Monoclinic MgZnP from first principles

This crystal was built from CaZnP (C2/m) by replacing Ca by Mg.

Structure relaxed by HSE06 in our DFT code. Also run on that structure: RPA@r2SCAN (VASP). Relaxed separately: r2SCAN (our DFT code).

Computing times, on virtual CPUs of a shared AMD EPYC server
Method | k-points | One run
HSE06 (our DFT code) | 7×7×5 | 64 s on 2 CPUs
r2SCAN (our DFT code) | 7×7×5 | 40 s on 1 CPU
SCAN (VASP) | 7×7×5 | not given
mBEEF (VASP) | 7×7×5 | not given
r2SCAN0 (our DFT code) | 4×4×3 | 46 s on 1 CPU
RPA@r2SCAN (VASP) | n/a | not given
One run is the wall time to compute the 6-atom cell from scratch, at fixed geometry with those k-points, plus any analysis of its bands, orbitals and charges, which differs between methods. Semilocal runs correct the energies, forces and stresses of r2SCAN0 (our DFT code) for a coarse k-mesh, and a single run's time leaves them out. The RPA's time for a cell covers about twenty starts of its program, on the primitive cell and several k-meshes, which count as one run.

The formation energy's elemental references include orthorhombic P. The RPA's numerical error is about 5 meV per atom in a crystal with a clear gap and 15 in one without, or at times three times that, so it doesn't resolve smaller differences.

The crystal is monoclinic (C2/m). Its primitive cell in fractional coordinates:
a, b, c = 4.751, 4.751, 6.764 Å; α, β, γ = 98.8°, 98.8°, 48.16°
P 0.178 0.178 0.7287
P 0.822 0.822 0.2713
Mg 0.127 0.127 0.333
Mg 0.873 0.873 0.667
Zn 0.378 0.378 0.0627
Zn 0.622 0.622 0.9373

Mg has 4 P at 2.61 to 2.65 Å.

Property | HSE06 | r2SCAN | RPA@r2SCAN
Band gap (eV) | 0.43 | 0.31 | n/a
Formation energy (eV/atom) | −0.397 | −0.420 | −0.427
Volume per atom (Å³) | 18.69 | 18.42 | n/a
Harmonic-mean electron mass (m_e) | n/a | 0.368 | n/a
Harmonic-mean hole mass (m_e) | n/a | 0.32 | n/a
Highest TO phonon at Γ (cm⁻¹) | 332 | 339 | n/a

r2SCAN0 typically makes a semiconductor's gap 0.7 eV too wide. The hybrid r2SCAN0 in our DFT code disagrees on the band gap, giving 1.25 eV. All-electron LDA (VWN) in the program FLEUR disagrees on the band gap, giving 0.00 eV.

At 0 K, HSE06 finds no imaginary vibration at the zone centre, though the machine-learned potential PET-OMat-S finds almost no stiffness against one strain.